Relaxed structures: LuNbO4

Biaxial strain was applied to LuNbO4 in the (001) plane. Positive strain is tensile. Indices refer to the conventional cell of the ordered crystal (P2/c). The atoms and the rest of the lattice relaxed, so that the only stress is the imposed one.

LuNbO4 (P2/c), -0.75% biaxial strain in the (001) plane, relaxed in r2SCAN (VASP):
{"group": "P2/c", "cell": {"a": 5.021, "b": 5.323, "c": 5.284, "beta": 94.97}, "sites": [["Lu", "2e", 0, 0.2417, 0.25], ["Nb", "2f", 0.5, 0.2888, 0.75], ["O", "4g", 0.2514, 0.0708, 0.5879], ["O", "4g", 0.2591, 0.4428, 0.9747]]}

LuNbO4 (P2/c), -0.75% biaxial strain in the (001) plane, relaxed in PBEsol (VASP):
{"group": "P2/c", "cell": {"a": 5.006, "b": 5.296, "c": 5.256, "beta": 95.44}, "sites": [["Lu", "2e", 0, 0.241, 0.25], ["Nb", "2f", 0.5, 0.2918, 0.75], ["O", "4g", 0.2503, 0.0702, 0.5899], ["O", "4g", 0.2591, 0.4438, 0.9774]]}

LuNbO4 (P2/c), +0.75% biaxial strain in the (001) plane, relaxed in r2SCAN (VASP):
{"group": "P2/c", "cell": {"a": 5.097, "b": 5.403, "c": 5.23, "beta": 95.59}, "sites": [["Lu", "2e", 0, 0.2404, 0.25], ["Nb", "2f", 0.5, 0.2938, 0.75], ["O", "4g", 0.2501, 0.0776, 0.5917], ["O", "4g", 0.2628, 0.4386, 0.9842]]}

LuNbO4 (P2/c), +0.75% biaxial strain in the (001) plane, relaxed in PBEsol (VASP):
{"group": "P2/c", "cell": {"a": 5.082, "b": 5.376, "c": 5.203, "beta": 95.98}, "sites": [["Lu", "2e", 0, 0.2398, 0.25], ["Nb", "2f", 0.5, 0.2961, 0.75], ["O", "4g", 0.2489, 0.0766, 0.5937], ["O", "4g", 0.2627, 0.4398, 0.9857]]}

LuNbO4 (P2/c), +1.5% biaxial strain in the (001) plane, relaxed in r2SCAN (VASP):
{"group": "P2/c", "cell": {"a": 5.135, "b": 5.444, "c": 5.203, "beta": 95.75}, "sites": [["Lu", "2e", 0, 0.2397, 0.25], ["Nb", "2f", 0.5, 0.2956, 0.75], ["O", "4g", 0.2495, 0.0811, 0.593], ["O", "4g", 0.265, 0.4361, 0.989]]}

LuNbO4 (P2/c), +1.5% biaxial strain in the (001) plane, relaxed in PBEsol (VASP):
{"group": "P2/c", "cell": {"a": 5.12, "b": 5.416, "c": 5.175, "beta": 96.14}, "sites": [["Lu", "2e", 0, 0.239, 0.25], ["Nb", "2f", 0.5, 0.2978, 0.75], ["O", "4g", 0.2482, 0.0801, 0.595], ["O", "4g", 0.2648, 0.4374, 0.9904]]}

LuNbO4 (P2/c), +1.5% biaxial strain in the (001) plane, other dimensions held, relaxed in r2SCAN (VASP):
{"group": "P2/c", "cell": {"a": 5.135, "b": 5.444, "c": 5.259, "beta": 95.5}, "sites": [["Lu", "2e", 0, 0.2396, 0.25], ["Nb", "2f", 0.5, 0.2954, 0.75], ["O", "4g", 0.2497, 0.0817, 0.5933], ["O", "4g", 0.2646, 0.4363, 0.9872]]}

LuNbO4 (P2/c), +1.5% biaxial strain in the (001) plane, other dimensions held, relaxed in PBEsol (VASP):
{"group": "P2/c", "cell": {"a": 5.12, "b": 5.416, "c": 5.23, "beta": 95.85}, "sites": [["Lu", "2e", 0, 0.2386, 0.25], ["Nb", "2f", 0.5, 0.2978, 0.75], ["O", "4g", 0.2483, 0.0808, 0.5953], ["O", "4g", 0.2646, 0.4374, 0.989]]}
